Orthorhombic NdLaTe6 from first principles

The starting structure is that of LaTe3 (Cmcm), with 1/2 of the La replaced by Nd in one ordered arrangement.

The DFT code relaxed the cell in PBE+D3(BJ), with the DFT code's soft PAW datasets, plane waves to 420 eV, Gaussian smearing of 0.1 eV.

Computing times, on virtual CPUs of a shared Intel Xeon (Granite Rapids) server
Method | k-points | One run
PBE+D3(BJ) | 8×8×8 | 2.5 min on 16 CPUs
One run is the wall time to compute the 8-atom cell from scratch, at fixed geometry with those k-points, plus any analysis of its bands, orbitals and charges, which differs between methods.

The density of states is a broadened average over interpolated bands, and can be 20% or more from the value at the Fermi level itself. PBE+D3(BJ): Without U the 4f levels lie too near the Fermi level. The spins were started parallel, and another order may lie lower.

The crystal is orthorhombic (Amm2). Its primitive cell in JSON:
{"lattice_angstrom": [[0.0, -4.3611, 0.0], [4.3557, 0.0, 0.0], [0.0, 2.1806, 12.8845]], "species": ["Te", "Te", "Te", "Te", "Te", "Te", "La", "Nd"], "fractional": [[0.07, 0.5, 0.1401], [0.9316, 0.0, 0.8633], [0.4314, 0.5, 0.8628], [0.5703, 0.0, 0.1406], [0.7019, 0.5, 0.4039], [0.2947, 0.0, 0.5894], [0.8311, 0.5, 0.6622], [0.1689, 0.0, 0.3378]]}

Property | PBE+D3(BJ)
Formation energy (eV/atom) | −1.073
Spin moment per atom (μB) | 0.38
Volume per atom (Å³) | 30.59
Density of states at E_F (states/eV per atom) | 0.37

It has no band gap in PBE+D3(BJ), and the states at the Fermi level are mainly Te p and Nd f.